Relaxed structures: Ge5SiN8

In Ge5SiN8, every Ge atom was replaced by Zr or Hf. Each began in the structure of Ge5SiN8, and the atoms and the lattice relaxed within its symmetry.

Zr5SiN8 (R-3m), unstable to distortion according to a learned potential, relaxed in PBE (VASP):
{"group": "R-3m", "cell": {"a": 6.433, "c": 15.094}, "sites": [["N", "6c", 0, 0, 0.2428], ["N", "18h", 0.0372, 0.5186, 0.7452], ["Si", "3a", 0, 0, 0], ["Zr", "6c", 0, 0, 0.3756], ["Zr", "9d", 0, 0.5, 0.5]]}

Hf5SiN8 (R-3m), unstable to distortion according to a learned potential, relaxed in PBE (VASP):
{"group": "R-3m", "cell": {"a": 6.362, "c": 15.017}, "sites": [["Hf", "6c", 0, 0, 0.3754], ["Hf", "9d", 0, 0.5, 0.5], ["N", "6c", 0, 0, 0.2426], ["N", "18h", 0.0354, 0.5177, 0.7458], ["Si", "3a", 0, 0, 0]]}
